Crystal record: RuPN (Cm)

This crystal was built from RuN2 (Pnnm) by replacing 50% of the N by P in an ordered pattern, then rearranging the N and P atoms into a pattern of space group Cm.

The geometry is from r2SCAN (VASP, 520 eV cutoff) under symmetry constraints. Values from PBEsol (VASP) and the machine-learned potential PET-OMat-S follow a separate relaxation.

Computing times, on virtual CPUs of a shared Intel Xeon server
Method | k-points | One run
r2SCAN (VASP) | 6×6×6 | not given
r2SCAN (GPAW) | 6×6×6 | 7.4 min on 8 CPUs
PBEsol (VASP) | 6×6×6 | not given
LAK (VASP) | 6×6×6 | not given
PET-OMat-S | n/a | under 1 s on 1 CPU
One run is the wall time to compute the 12-atom cell from scratch, at fixed geometry with those k-points, plus any analysis of its bands, orbitals and charges, which differs between methods.

The formation energy's elemental references include orthorhombic P. The density of states is a broadened average over interpolated bands, and can be 20% or more from the value at the Fermi level itself.

data_RuPN
_symmetry_space_group_name_H-M 'Cm'
_symmetry_Int_Tables_number 8
_cell_length_a 9.087
_cell_length_b 5.644
_cell_length_c 5.411
_cell_angle_alpha 90
_cell_angle_beta 90.25
_cell_angle_gamma 90
loop_
_atom_site_label
_atom_site_fract_x
_atom_site_fract_y
_atom_site_fract_z
N1 0.9269 0 0.402
P1 0.4381 0 0.3952
N2 0.5771 0 0.6016
P2 0.066 0 0.6096
N3 0.1738 0.2522 0.1008
P3 0.313 0.2523 0.8928
Ru1 0.0102 0 0.0165
Ru2 0.5129 0 0.0065
Ru3 0.2475 0.2603 0.4908

Property | Method and value
Formation energy (eV/atom) | r2SCAN gives −0.245, PBEsol gives −0.266, PET-OMat-S gives −0.166
Volume per atom (Å³) | r2SCAN gives 11.56, PBEsol gives 11.32, PET-OMat-S gives 11.69
Bulk modulus (GPa) | PET-OMat-S gives 229
Density of states within 0.4 eV of E_F (states/eV per atom) | r2SCAN gives 0.25, PBEsol gives 0.25

It has no band gap in r2SCAN, and the states at the Fermi level are mainly Ru d. In GPAW, r2SCAN gives a formation energy of −0.198 eV/atom.

At 0 K, PET-OMat-S finds no imaginary vibration at the zone centre. In r2SCAN another ordering, of space group Pmn21, lies 58 meV/atom lower.